Relaxed structures: Sc2S2BrI

In Sc2S2BrI, one Br atom in 4 was replaced by Cl, Se or Te. All runs used one cell of 24 atoms, in which the atoms and the lattice relaxed.

Sc2S2BrI (Pmm2), relaxed in r2SCAN+D3(BJ):
{"group": "Pmm2", "cell": {"a": 3.825, "b": 5.076, "c": 8.474}, "sites": [["Br", "1c", 0.5, 0, 0.2232], ["I", "1b", 0, 0.5, 0.514], ["S", "1b", 0, 0.5, 0.9678], ["S", "1c", 0.5, 0, 0.8], ["Sc", "1a", 0, 0, 0.0041], ["Sc", "1d", 0.5, 0.5, 0.7648]]}

Sc2S2BrI (Pmm2), relaxed in rVV10:
{"group": "Pmm2", "cell": {"a": 3.86, "b": 5.116, "c": 8.375}, "sites": [["Br", "1d", 0.5, 0.5, 0.2304], ["I", "1a", 0, 0, 0.5067], ["S", "1a", 0, 0, 0.9703], ["S", "1d", 0.5, 0.5, 0.7975], ["Sc", "1b", 0, 0.5, 0.0058], ["Sc", "1c", 0.5, 0, 0.7632]]}

Cl substituting for Br in Sc2S2BrI (Pmm2), 1 in 4, relaxed in r2SCAN+D3(BJ):
{"group": "Fmm2", "cell": {"a": 10.154, "b": 15.26, "c": 16.818}, "sites": [["Br", "4a", 0, 0, 0.0115], ["Br", "8c", 0, 0.2488, 0.5118], ["Cl", "4a", 0, 0, 0.522], ["I", "16e", 0.2464, 0.1249, 0.3691], ["S", "4a", 0, 0, 0.2244], ["S", "4a", 0, 0, 0.7269], ["S", "8c", 0, 0.2492, 0.7246], ["S", "16e", 0.2499, 0.1248, 0.6401], ["Sc", "8b", 0.25, 0.25, 0.2425], ["Sc", "8c", 0, 0.1232, 0.6218], ["Sc", "8c", 0, 0.1254, 0.1219], ["Sc", "8d", 0.2495, 0, 0.2427]]}

Cl substituting for Br in Sc2S2BrI (Pmm2), 1 in 4, relaxed in rVV10:
{"group": "Fmm2", "cell": {"a": 10.237, "b": 15.398, "c": 16.607}, "sites": [["Br", "4a", 0, 0, 0.0078], ["Br", "8c", 0, 0.249, 0.5081], ["Cl", "4a", 0, 0, 0.5186], ["I", "16e", 0.2458, 0.1248, 0.3729], ["S", "4a", 0, 0, 0.2257], ["S", "4a", 0, 0, 0.7282], ["S", "8c", 0, 0.249, 0.7259], ["S", "16e", 0.2499, 0.1249, 0.6387], ["Sc", "8b", 0.25, 0.25, 0.2434], ["Sc", "8c", 0, 0.1231, 0.6208], ["Sc", "8c", 0, 0.1253, 0.121], ["Sc", "8d", 0.2496, 0, 0.2435]]}

Se substituting for Br in Sc2S2BrI (Pmm2), 1 in 4, spin-polarized, relaxed in r2SCAN+D3(BJ):
{"group": "Fmm2", "cell": {"a": 10.156, "b": 15.328, "c": 16.686}, "sites": [["Br", "4a", 0, 0, 0.0116], ["Br", "8c", 0, 0.2487, 0.0121], ["I", "16e", 0.2487, 0.125, 0.3703], ["S", "4a", 0, 0, 0.2263], ["S", "4a", 0, 0, 0.7277], ["S", "8c", 0, 0.249, 0.2266], ["S", "16e", 0.2496, 0.1244, 0.6396], ["Sc", "8b", 0.25, 0.25, 0.2425], ["Sc", "8c", 0, 0.1244, 0.6225], ["Sc", "8c", 0, 0.1248, 0.1227], ["Sc", "8d", 0.2496, 0, 0.7432], ["Se", "4a", 0, 0, 0.508]]}

Se substituting for Br in Sc2S2BrI (Pmm2), 1 in 4, spin-polarized, relaxed in rVV10:
{"group": "Fmm2", "cell": {"a": 10.239, "b": 15.464, "c": 16.456}, "sites": [["Br", "4a", 0, 0, 0.0083], ["Br", "8c", 0, 0.2483, 0.0081], ["I", "16e", 0.248, 0.1248, 0.3746], ["S", "4a", 0, 0, 0.2282], ["S", "4a", 0, 0, 0.729], ["S", "8c", 0, 0.2497, 0.228], ["S", "16e", 0.2499, 0.1245, 0.6384], ["Sc", "8b", 0.25, 0.25, 0.2433], ["Sc", "8c", 0, 0.1232, 0.6199], ["Sc", "8c", 0, 0.125, 0.1224], ["Sc", "8d", 0.2495, 0, 0.7439], ["Se", "4a", 0, 0, 0.5035]]}

Te substituting for Br in Sc2S2BrI (Pmm2), 1 in 4, spin-polarized, relaxed in r2SCAN+D3(BJ):
{"group": "Fmm2", "cell": {"a": 10.155, "b": 15.393, "c": 16.954}, "sites": [["Br", "4a", 0, 0, 0.0152], ["Br", "8c", 0, 0.2467, 0.0151], ["I", "16e", 0.2428, 0.1253, 0.8678], ["S", "4a", 0, 0, 0.2273], ["S", "4a", 0, 0, 0.7244], ["S", "8c", 0, 0.2477, 0.2268], ["S", "16e", 0.2497, 0.1246, 0.6413], ["Sc", "8b", 0.25, 0.25, 0.2422], ["Sc", "8c", 0, 0.1244, 0.1247], ["Sc", "8c", 0, 0.127, 0.6242], ["Sc", "8d", 0.2487, 0, 0.7427], ["Te", "4a", 0, 0, 0.4973]]}

Te substituting for Br in Sc2S2BrI (Pmm2), 1 in 4, spin-polarized, relaxed in rVV10:
{"group": "Fmm2", "cell": {"a": 10.238, "b": 15.531, "c": 16.727}, "sites": [["Br", "4a", 0, 0, 0.0117], ["Br", "8c", 0, 0.2468, 0.0113], ["I", "16e", 0.2428, 0.1252, 0.8719], ["S", "4a", 0, 0, 0.2288], ["S", "4a", 0, 0, 0.7258], ["S", "8c", 0, 0.2481, 0.2283], ["S", "16e", 0.2498, 0.1246, 0.6401], ["Sc", "8b", 0.25, 0.25, 0.2429], ["Sc", "8c", 0, 0.1246, 0.124], ["Sc", "8c", 0, 0.1263, 0.6227], ["Sc", "8d", 0.2487, 0, 0.7433], ["Te", "4a", 0, 0, 0.493]]}
